Crystal record: NaTaOCl4 (C2/m)

The starting structure is a calculated one, made by putting other elements into a structure from the Materials Project or the Crystallography Open Database and relaxing it with the learned potential PET-OMat.

Method
We optimised the atoms and lattice with plane-wave HSE06+D3 in VASP, keeping the symmetry. For comparison we relaxed it with r2SCAN+D3(BJ) (VASP) and the machine-learned potential MACE-MPA-0+D3(BJ).

Computing times, on virtual CPUs of a shared Intel Xeon server
Method | k-points | One run
HSE06+D3 (VASP) | 4×3×4 | 6.3 min on 12 CPUs
r2SCAN+D3(BJ) (VASP) | 6×4×6 | 3.6 min on 1 CPU
r2SCAN+rVV10 (VASP) | 6×4×6 | 2 min on 4 CPUs
MVS (VASP) | 6×4×6 | 3.3 min on 1 CPU
MACE-MPA-0+D3(BJ) | n/a | under 1 s on 1 CPU
One run is the wall time to compute the 7-atom cell from scratch, at fixed geometry with those k-points, plus any analysis of its bands, orbitals and charges, which differs between methods. Semilocal runs correct the energies, forces and stresses of HSE06+D3 (VASP) for a coarse k-mesh, and a single run's time leaves them out.

HSE06+D3 (VASP): In tests on layered crystals, this functional mostly had a layer's own lattice within 1%, but put the layers 2 to 3% too far apart. The HSE06+D3 k-mesh is coarse, which can put its gap about 0.05 eV off.

Structure
The crystal is monoclinic (C2/m). Its primitive cell in extended XYZ format, in Å:
7
Lattice="0 3.8391 0 -2.0192 0 6.6011 6.4957 -1.9195 -0.1504" pbc="T T T"
O -1.01 0.002 3.301
Na 0 0.002 0
Cl 0.968 1.921 1.944
Cl 3.508 0.002 4.507
Cl 0.274 1.921 5.282
Cl 4.202 0.002 1.168
Ta -1.01 1.921 3.301

Na has 4 Cl at 2.90 Å; Ta has 4 Cl at 2.36 to 2.40 and 2 O at 1.92 Å.

Properties
Property | HSE06+D3 | r2SCAN+D3(BJ) | MACE-MPA-0+D3(BJ)
Band gap (eV) | 4.18 | 3.19 | n/a
Formation energy (eV/atom) | n/a | −2.069 | −1.961
Volume per atom (Å³) | 23.35 | 22.24 | 22.59
Harmonic-mean electron mass (m_e) | 1.274 | 1.210 | n/a
Highest TO phonon at Γ (cm⁻¹) | n/a | n/a | 470

In HSE06+D3 the valence edge is mainly Cl p; the conduction edge is mainly Ta d.

Stability
At 0 K, rev-vdW-DF2 in the program VASP finds no imaginary vibration at the zone centre, though MACE-MPA-0+D3(BJ) finds it unstable, with imaginary vibration at the zone centre (down to 50i cm⁻¹).